Relaxed structures: BaSrTi2O6

In BaSrTi2O6, every Ba atom was replaced by Ca or Pb. Each began in the structure of BaSrTi2O6, and the atoms and the lattice relaxed within its symmetry.

PbSrTi2O6 (P4/mmm), held on the lattice of BaSrTi2O6, relaxed in r2SCAN (VASP):
{"group": "P4/mmm", "cell": {"a": 3.956, "c": 7.909}, "sites": [["O", "1a", 0, 0, 0], ["O", "1b", 0, 0, 0.5], ["O", "4i", 0, 0.5, 0.2546], ["Pb", "1c", 0.5, 0.5, 0], ["Sr", "1d", 0.5, 0.5, 0.5], ["Ti", "2g", 0, 0, 0.2516]]}

PbSrTi2O6 (P4/mmm), held on the lattice of BaSrTi2O6, relaxed in PBEsol (Quantum ESPRESSO):
{"group": "P4/mmm", "cell": {"a": 3.937, "c": 7.869}, "sites": [["O", "1a", 0, 0, 0], ["O", "1b", 0, 0, 0.5], ["O", "4i", 0, 0.5, 0.2551], ["Pb", "1c", 0.5, 0.5, 0], ["Sr", "1d", 0.5, 0.5, 0.5], ["Ti", "2g", 0, 0, 0.2518]]}
